Trigonal HfTa2TiSi4 from first principles

The starting structure is that of HfTa2VC4 (R3m), with V replaced by Ti and C replaced by Si.

Structure relaxed by r2SCAN in the program VASP. Also run on that structure: all-electron LDA (FLEUR). Relaxed separately: PBEsol (VASP) and the machine-learned potential MACE-MPA-0.

Computing times, on virtual CPUs of a shared Intel Xeon server
Method | k-points | One run
r2SCAN (VASP) | 11×11×11 | not given
PBEsol (VASP) | 11×11×11 | not given
LDA (FLEUR) | 11×11×11 | 8.2 min on 8 CPUs
rSCAN (VASP) | 11×11×11 | not given
MACE-MPA-0 | n/a | under 1 s on 1 CPU
One run is the wall time to compute the 8-atom cell from scratch, at fixed geometry with those k-points, plus any analysis of its bands, orbitals and charges, which differs between methods.

A machine-learned potential finds that this structure, once disturbed, distorts and gains at least 315 meV per atom. The density of states is a broadened average over interpolated bands, and can be 20% or more from the value at the Fermi level itself.

{"space_group": "R3m (No. 160, hexagonal axes)", "abc_angstrom": [3.659, 3.659, 35.863], "angles": [90, 90, 120], "sites": [["Si", "3a", 0, 0, 0.622], ["Si", "3a", 0, 0, 0.8737], ["Si", "3a", 0, 0, 0.3787], ["Si", "3a", 0, 0, 0.1254], ["Ti", "3a", 0, 0, 0.7524], ["Hf", "3a", 0, 0, 0.0004], ["Ta", "3a", 0, 0, 0.5005], ["Ta", "3a", 0, 0, 0.247]]}

At 0 K, MACE-MPA-0 finds no imaginary vibration in a supercell of 32 atoms.

Method | Formation energy (eV/atom) | Volume per atom (Å³) | Bulk modulus (GPa) | Density of states at E_F (states/eV per atom)
r2SCAN | −0.293 | 17.32 | n/a | 0.52
PBEsol | −0.318 | 16.94 | n/a | 0.59
MACE-MPA-0 | −0.305 | 16.98 | 121 | n/a
LDA | n/a | n/a | n/a | 0.61

It has no band gap in r2SCAN.